Relaxed structures: CaYIr2Al

In CaYIr2Al, a fraction x of the Y atoms was replaced by Dy. Every composition used one cell of 10 atoms with 2 of these sites, and the atoms and the lattice relaxed.

CaYIr2Al (C2), relaxed in PBEsol:
{"group": "C2", "cell": {"a": 6.983, "b": 8.63, "c": 3.997, "beta": 124.89}, "sites": [["Al", "2b", 0, 0.2965, 0.5], ["Ca", "2a", 0, 0.0005, 0], ["Ir", "4c", 0.2339, 0.795, 0.7343], ["Y", "2a", 0, 0.5972, 0]]}

CaYIr2Al (C2), relaxed in r2SCAN:
{"group": "C2", "cell": {"a": 7.033, "b": 8.718, "c": 4.0, "beta": 124.62}, "sites": [["Al", "2b", 0, 0.2966, 0.5], ["Ca", "2a", 0, 0.9994, 0], ["Ir", "4c", 0.236, 0.7946, 0.7365], ["Y", "2a", 0, 0.5992, 0]]}

CaYIr2Al (C2), relaxed in HSE06:
{"group": "C2", "cell": {"a": 7.04, "b": 8.707, "c": 3.974, "beta": 124.28}, "sites": [["Al", "2b", 0, 0.2959, 0.5], ["Ca", "2a", 0, 0.9989, 0], ["Ir", "4c", 0.2391, 0.7943, 0.7397], ["Y", "2a", 0, 0.6009, 0]]}

CaYIr2Al (C2), relaxed in HSE12s:
{"group": "C2", "cell": {"a": 7.037, "b": 8.698, "c": 3.964, "beta": 124.19}, "sites": [["Al", "2b", 0, 0.2959, 0.5], ["Ca", "2a", 0, 0.9985, 0], ["Ir", "4c", 0.241, 0.7942, 0.7417], ["Y", "2a", 0, 0.6016, 0]]}

CaDyIr2Al (C2), spin-polarized, relaxed in PBEsol:
{"group": "C2", "cell": {"a": 6.967, "b": 8.629, "c": 4.001, "beta": 125.04}, "sites": [["Al", "2b", 0, 0.2976, 0.5], ["Ca", "2a", 0, 0.0004, 0], ["Dy", "2a", 0, 0.5967, 0], ["Ir", "4c", 0.2335, 0.7948, 0.7337]]}

CaDyIr2Al (C2), spin-polarized, relaxed in r2SCAN:
{"group": "C2", "cell": {"a": 7.023, "b": 8.717, "c": 3.999, "beta": 124.66}, "sites": [["Al", "2b", 0, 0.2967, 0.5], ["Ca", "2a", 0, 0.9993, 0], ["Dy", "2a", 0, 0.5984, 0], ["Ir", "4c", 0.2359, 0.7949, 0.7362]]}

CaDyIr2Al (C2), spin-polarized, relaxed in HSE06:
{"group": "C2", "cell": {"a": 7.041, "b": 8.702, "c": 3.974, "beta": 124.28}, "sites": [["Al", "2b", 0, 0.2958, 0.5], ["Ca", "2a", 0, 0.9989, 0], ["Dy", "2a", 0, 0.601, 0], ["Ir", "4c", 0.2393, 0.7943, 0.7396]]}

CaDyIr2Al (C2), spin-polarized, relaxed in HSE12s:
{"group": "C2", "cell": {"a": 7.041, "b": 8.706, "c": 3.964, "beta": 124.2}, "sites": [["Al", "2b", 0, 0.2958, 0.5], ["Ca", "2a", 0, 0.9984, 0], ["Dy", "2a", 0, 0.6017, 0], ["Ir", "4c", 0.2412, 0.7942, 0.7414]]}
